Crystal record: Sr3HfZr2O9 (Cmmm)

Sr3HfZr2O9 was modelled from Pb3HfZr2O9 (Cmmm; itself made from PbZrO3 by substitution) by replacing Pb by Sr.

How was it computed?
The geometry is from PBEsol (GPAW, 800 eV cutoff) under symmetry constraints. Single-point runs followed with the hybrid HSE06@PBE (GPAW) and LDA (VASP). Values from the machine-learned potential SevenNet-l3i5 follow a separate relaxation.

Computing times, on virtual CPUs of a shared server
Method | k-points | One run
PBEsol (GPAW) | 4×4×6 | 9.8 min on 8 CPUs
LDA (VASP) | 4×4×6 | not given
HSE06@PBE (GPAW) | 3×3×3 | 9 min on 6 CPUs
SevenNet-l3i5 | n/a | 1 s on 1 CPU
One run is the wall time to compute the 15-atom cell from scratch, at fixed geometry with those k-points, plus any analysis of its bands, orbitals and charges, which differs between methods.

A machine-learned potential finds that this structure, once disturbed, distorts and gains at least 21 meV per atom.

Where are the atoms?
The crystal is orthorhombic, Cmmm (No. 65), with a = 5.828 Å, b = 17.484 Å, c = 4.121 Å. Its sites are O 2d (0, 0, 1/2), 8p (0.250, 0.0833, 0), 4j (0, 0.3336, 1/2), 4e (1/4, 1/4, 0); Zr 4i (0, 0.3334, 0); Hf 2a (0, 0, 0); Sr 2c (0, 1/2, 1/2), 4j (0, 0.1664, 1/2). Hf has 6 O at 2.06 Å; Zr has 6 O at 2.06 Å.

What does the calculation predict?
Property | Method and value
Band gap (eV) | PBEsol gives 3.41, HSE06@PBE gives 5.34, LDA gives 3.35
Formation energy (eV/atom) | PBEsol gives −3.352, SevenNet-l3i5 gives −3.249
Volume per atom (Å³) | PBEsol gives 14.00, SevenNet-l3i5 gives 14.59
Harmonic-mean electron mass (m_e) | LDA gives 0.477

In PBEsol the gap is indirect; the valence edge is mainly O p; the conduction edge is mainly Zr d and Hf d.

What is known of its stability?
At 0 K, SevenNet-l3i5 finds it unstable, with imaginary vibration at the zone centre (down to 108i cm⁻¹).